Relaxed structures: Rb5AgO2Te

In Rb5AgO2Te, every Te atom was replaced by S or Se. Each began in the structure of Rb5AgO2Te, and the atoms and the lattice relaxed within its symmetry.

Rb5AgO2Te (P4/mmm), relaxed in r2SCAN-L (VASP):
{"group": "P4/mmm", "cell": {"a": 5.635, "c": 9.6}, "sites": [["Ag", "1b", 0, 0, 0.5], ["O", "2g", 0, 0, 0.289], ["Rb", "1a", 0, 0, 0], ["Rb", "4i", 0, 0.5, 0.259], ["Te", "1c", 0.5, 0.5, 0]]}

Rb5AgO2S (P4/mmm), relaxed in PBEsol (GPAW):
{"group": "P4/mmm", "cell": {"a": 5.468, "c": 9.344}, "sites": [["Ag", "1b", 0, 0, 0.5], ["O", "2g", 0, 0, 0.2867], ["Rb", "1a", 0, 0, 0], ["Rb", "4i", 0, 0.5, 0.2437], ["S", "1c", 0.5, 0.5, 0]]}

Rb5AgO2S (P4/mmm), relaxed in r2SCAN-L (VASP):
{"group": "P4/mmm", "cell": {"a": 5.48, "c": 9.449}, "sites": [["Ag", "1b", 0, 0, 0.5], ["O", "2g", 0, 0, 0.286], ["Rb", "1a", 0, 0, 0], ["Rb", "4i", 0, 0.5, 0.2425], ["S", "1c", 0.5, 0.5, 0]]}

Rb5AgO2Se (P4/mmm), relaxed in PBEsol (GPAW):
{"group": "P4/mmm", "cell": {"a": 5.521, "c": 9.39}, "sites": [["Ag", "1b", 0, 0, 0.5], ["O", "2g", 0, 0, 0.2876], ["Rb", "1a", 0, 0, 0], ["Rb", "4i", 0, 0.5, 0.2498], ["Se", "1c", 0.5, 0.5, 0]]}

Rb5AgO2Se (P4/mmm), relaxed in r2SCAN (VASP):
{"group": "P4/mmm", "cell": {"a": 5.56, "c": 9.499}, "sites": [["Ag", "1b", 0, 0, 0.5], ["O", "2g", 0, 0, 0.2885], ["Rb", "1a", 0, 0, 0], ["Rb", "4i", 0, 0.5, 0.2496], ["Se", "1c", 0.5, 0.5, 0]]}

Rb5AgO2Se (P4/mmm), relaxed in r2SCAN-L (VASP):
{"group": "P4/mmm", "cell": {"a": 5.536, "c": 9.499}, "sites": [["Ag", "1b", 0, 0, 0.5], ["O", "2g", 0, 0, 0.287], ["Rb", "1a", 0, 0, 0], ["Rb", "4i", 0, 0.5, 0.2485], ["Se", "1c", 0.5, 0.5, 0]]}

Rb5AgO2Se (P4/mmm), held on the lattice of Rb5AgO2Te, relaxed in HSE06 (VASP):
{"group": "P4/mmm", "cell": {"a": 5.672, "c": 9.674}, "sites": [["Ag", "1b", 0, 0, 0.5], ["O", "2g", 0, 0, 0.2906], ["Rb", "1a", 0, 0, 0], ["Rb", "4i", 0, 0.5, 0.2486], ["Se", "1c", 0.5, 0.5, 0]]}

Rb5AgO2Se (P4/mmm), held on the lattice of Rb5AgO2Te, relaxed in PBEsol (GPAW):
{"group": "P4/mmm", "cell": {"a": 5.613, "c": 9.495}, "sites": [["Ag", "1b", 0, 0, 0.5], ["O", "2g", 0, 0, 0.2889], ["Rb", "1a", 0, 0, 0], ["Rb", "4i", 0, 0.5, 0.2502], ["Se", "1c", 0.5, 0.5, 0]]}

Rb5AgO2Se (P4/mmm), held on the lattice of Rb5AgO2Te, relaxed in r2SCAN (VASP):
{"group": "P4/mmm", "cell": {"a": 5.662, "c": 9.61}, "sites": [["Ag", "1b", 0, 0, 0.5], ["O", "2g", 0, 0, 0.2897], ["Rb", "1a", 0, 0, 0], ["Rb", "4i", 0, 0.5, 0.25], ["Se", "1c", 0.5, 0.5, 0]]}

Rb5AgO2Se (P4/mmm), held on the lattice of Rb5AgO2Te, relaxed in r2SCAN-L (VASP):
{"group": "P4/mmm", "cell": {"a": 5.635, "c": 9.599}, "sites": [["Ag", "1b", 0, 0, 0.5], ["O", "2g", 0, 0, 0.288], ["Rb", "1a", 0, 0, 0], ["Rb", "4i", 0, 0.5, 0.2488], ["Se", "1c", 0.5, 0.5, 0]]}
